Relaxed structures: LuFe2Si2

Films of LuFe2Si2 with (100) faces were cut to different thicknesses. Each has the bulk's composition, and bare surfaces. The in-plane lattice was held at the bulk's, and all atoms relaxed.

LuFe2Si2 (I4/mmm), relaxed in PBEsol:
{"group": "I4/mmm", "cell": {"a": 3.866, "c": 9.369}, "sites": [["Fe", "4d", 0, 0.5, 0.25], ["Lu", "2a", 0, 0, 0], ["Si", "4e", 0, 0, 0.369]]}

The (100) surface of LuFe2Si2 (I4/mmm), 3.9 Å film, spin-polarized, relaxed in PBEsol:
10
Lattice="9.3692 0 0 0 3.8664 0 0 0 14.9332" pbc="T T F"
Si 1.231 1.933 6.139
Si 8.138 1.933 6.139
Fe 2.335 0 6.754
Fe 7.034 0 6.754
Lu 4.685 1.933 6.924
Lu 0 0 8.009
Fe 2.35 1.933 8.179
Fe 7.019 1.933 8.179
Si 3.453 0 8.795
Si 5.916 0 8.795

The (100) surface of LuFe2Si2 (I4/mmm), 3.9 Å film, spin-polarized, relaxed in r2SCAN (doubtful):
10
Lattice="9.314 0 0 0 3.9059 0 0 0 14.9332" pbc="T T F"
Si 1.225 1.953 6.123
Si 8.089 1.953 6.123
Fe 2.335 0 6.683
Fe 6.979 0 6.683
Lu 4.657 1.953 6.9
Lu 0 0 8.033
Fe 2.322 1.953 8.25
Fe 6.992 1.953 8.25
Si 3.432 0 8.81
Si 5.882 0 8.81

The (100) surface of LuFe2Si2 (I4/mmm), 5.8 Å film, spin-polarized, relaxed in PBEsol:
15
Lattice="9.3692 0 0 0 3.8664 0 0 0 16.8665" pbc="T T F"
Si 1.214 1.933 6.439
Si 8.155 1.933 6.439
Fe 2.348 0 6.579
Fe 7.022 0 6.579
Lu 4.685 1.933 6.595
Lu 0 0 8.433
Si 3.508 0 8.433
Si 5.861 0 8.433
Fe 2.358 1.933 8.433
Fe 7.011 1.933 8.433
Fe 2.348 0 10.287
Fe 7.022 0 10.287
Lu 4.685 1.933 10.271
Si 1.214 1.933 10.428
Si 8.155 1.933 10.428

The (100) surface of LuFe2Si2 (I4/mmm), 5.8 Å film, spin-polarized, relaxed in r2SCAN (doubtful):
15
Lattice="9.314 0 0 0 3.9059 0 0 0 16.8665" pbc="T T F"
Si 1.188 1.953 6.216
Si 8.126 1.953 6.216
Lu 4.657 1.953 6.577
Fe 2.234 0 6.671
Fe 7.08 0 6.671
Lu 0 0 8.433
Si 3.549 0 8.433
Si 5.765 0 8.433
Fe 2.257 1.953 8.433
Fe 7.057 1.953 8.433
Fe 2.234 0 10.196
Fe 7.08 0 10.196
Lu 4.657 1.953 10.289
Si 1.188 1.953 10.651
Si 8.126 1.953 10.651

The (100) surface of LuFe2Si2 (I4/mmm), 7.7 Å film, spin-polarized, relaxed in PBEsol:
20
Lattice="9.3692 0 0 0 3.8664 0 0 0 18.7997" pbc="T T F"
Si 1.226 1.933 6.328
Si 8.143 1.933 6.328
Fe 2.376 0 6.672
Fe 6.993 0 6.672
Lu 4.685 1.933 6.69
Lu 0 0 8.32
Fe 2.367 1.933 8.326
Fe 7.003 1.933 8.326
Si 3.503 0 8.597
Si 5.866 0 8.597
Si 1.181 1.933 10.202
Si 8.188 1.933 10.202
Fe 2.318 0 10.473
Fe 7.051 0 10.473
Lu 4.685 1.933 10.48
Lu 0 0 12.11
Fe 2.309 1.933 12.128
Fe 7.061 1.933 12.128
Si 3.458 0 12.472
Si 5.911 0 12.472

The (100) surface of LuFe2Si2 (I4/mmm), 7.7 Å film, spin-polarized, relaxed in r2SCAN (doubtful):
20
Lattice="9.314 0 0 0 3.9059 0 0 0 18.7997" pbc="T T F"
Si 1.208 1.953 6.145
Si 8.106 1.953 6.145
Fe 2.284 0 6.64
Fe 7.03 0 6.64
Lu 4.657 1.953 6.666
Lu 0 0 8.301
Fe 2.321 1.953 8.253
Fe 6.993 1.953 8.253
Si 3.506 0 8.586
Si 5.808 0 8.586
Si 1.151 1.953 10.214
Si 8.163 1.953 10.214
Fe 2.336 0 10.546
Fe 6.978 0 10.546
Lu 4.657 1.953 10.499
Lu 0 0 12.134
Fe 2.373 1.953 12.16
Fe 6.94 1.953 12.16
Si 3.449 0 12.655
Si 5.865 0 12.655
